Sc2InGaO6 (P-3m1)

The starting structure is that of ScInO3 (P6_3/mmc), with 1/2 of the In replaced by Ga in one ordered arrangement.

The geometry is from PBEsol (VASP, 520 eV cutoff) under symmetry constraints. Single-point runs followed with G0W0@PBE (VASP). Values from the machine-learned potential SevenNet-0 follow a separate relaxation.

The G0W0@PBE gap is rough, as its k-mesh is coarse.

data_Sc2InGaO6
_symmetry_space_group_name_H-M 'P-3m1'
_symmetry_Int_Tables_number 164
_cell_length_a 3.368
_cell_length_b 3.368
_cell_length_c 12.404
_cell_angle_alpha 90
_cell_angle_beta 90
_cell_angle_gamma 120
loop_
_atom_site_label
_atom_site_fract_x
_atom_site_fract_y
_atom_site_fract_z
O1 0 0 0.2562
O2 0.6667 0.3333 0.0852
O3 0.6667 0.3333 0.4275
Sc1 0.6667 0.3333 0.2562
Ga1 0 0 0.5
In1 0 0 0

Sc has 5 O at 1.94 to 2.13 Å; In has 6 O at 2.21 Å; Ga has 6 O at 2.14 Å.

At 0 K, PBEsol finds no imaginary vibration at the zone centre, though SevenNet-0 finds a vibration that is very soft or unstable.

Property | Method and value
Band gap (eV) | PBEsol gives 2.12, G0W0@PBE gives 3.46
Formation energy (eV/atom) | PBEsol gives −2.558, SevenNet-0 gives −2.511
Volume per atom (Å³) | PBEsol gives 12.18, SevenNet-0 gives 12.62
Mean static permittivity | PBEsol gives 26.0
Bulk modulus (GPa) | PBEsol gives 168, SevenNet-0 gives 162
Harmonic-mean electron mass (m_e) | PBEsol gives 0.283

In PBEsol the gap is direct; the valence edge is mainly O p; the conduction edge is mainly Ga s and O s. The hybrid r2SCAN0 in the program VASP disagrees on the band gap, giving 4.87 eV.

Computing times, on virtual CPUs of a shared server
Method | k-points | One run
PBEsol (VASP) | 8×8×2 | 1.8 min on 1 CPU
r2SCAN (VASP) | 8×8×2 | 7 min on 1 CPU
r2SCAN0 (VASP) | 5×5×1 | 10 min on 2 CPUs
G0W0@PBE (VASP) | 4×4×1 | 6.5 min on 12 CPUs
SevenNet-0 | n/a | under 1 s on 1 CPU
One run is the wall time to compute the 10-atom cell from scratch, at fixed geometry with those k-points, plus any analysis of its bands, orbitals and charges, which differs between methods.